Monoclinic UCo2Ni2In from first principles

This crystal was built from UCo4Sn (F-43m) by making a 1 + 1 superlattice of Co and Ni (001) planes, then replacing Sn by In, then rearranging the Ni and Co atoms into a pattern of space group Pm.

Method
r2SCAN: meta-GGA DFT (our DFT code), gave the structure
HSE06: hybrid DFT (our DFT code), at the r2SCAN geometry
PBEsol: plane-wave DFT (our DFT code), relaxed for itself

Computing times, on virtual CPUs of a shared AMD EPYC server
Method | k-points | One run
r2SCAN (our DFT code) | 7×7×5 | 3.1 min on 6 CPUs
r2SCAN (VASP) | 7×7×5 | not given
PBEsol (our DFT code) | 7×7×5 | 58 s on 6 CPUs
v2-sregTM (VASP) | 7×7×5 | not given
r2SCAN+rVV10 (our DFT code) | 7×7×5 | 2.4 min on 4 CPUs
HSE06 (our DFT code) | 7×7×5 | 8.8 min on 16 CPUs
One run is the wall time to compute the 12-atom cell from scratch, at fixed geometry with those k-points, plus any analysis of its bands, orbitals and charges, which differs between methods.

The properties listed below are for a state with no moment on Co or Ni. Spin-orbit coupling is left out of the properties listed below, though it is strong in a 5f shell. Spin-orbit coupling splits 5f bands by about 1 eV, so the gaps, masses and densities of states of a method without it are rough. HSE06 tends to make a metal's bands too wide and its moments too large, so a GGA is often nearer to measurement. The density of states is a broadened average over interpolated bands, and can be 20% or more from the value at the Fermi level itself.

Structure
The crystal is monoclinic (Pm). Its primitive cell in POSCAR format:
UCo2Ni2In
1.0
0.0504 0.0633 -4.8895
0 4.889 0.0633
6.9088 0.0009 -0.0712
Ni Co In U
4 4 2 2
Direct
0.2545 0.5 0.1246
0.7495 0 0.6241
0.0005 0.752 0.3761
0.0005 0.248 0.3761
0.4986 0.254 0.8755
0.7486 0.5 0.121
0.2442 0 0.6253
0.4986 0.746 0.8755
0.5031 0 0.2477
0.9983 0.5 0.752
0.0066 0 0.9956
0.5015 0.5 0.5046

Properties
Method | Formation energy (eV/atom) | Volume per atom (Å³) | Density of states within 0.4 eV of E_F (states/eV per atom)
r2SCAN | −0.060 | 13.76 | 1.03
HSE06 | n/a | n/a | 0.48
PBEsol | −0.158 | 13.58 | 1.20

It has no band gap in r2SCAN, and the states at the Fermi level are mainly Co d, U f and Ni d. It has none in HSE06 either.

Stability
At 0 K, the machine-learned potential SevenNet-0 finds no imaginary vibration in a supercell of 48 atoms. In r2SCAN another ordering, of space group C2221, lies 3 meV/atom lower.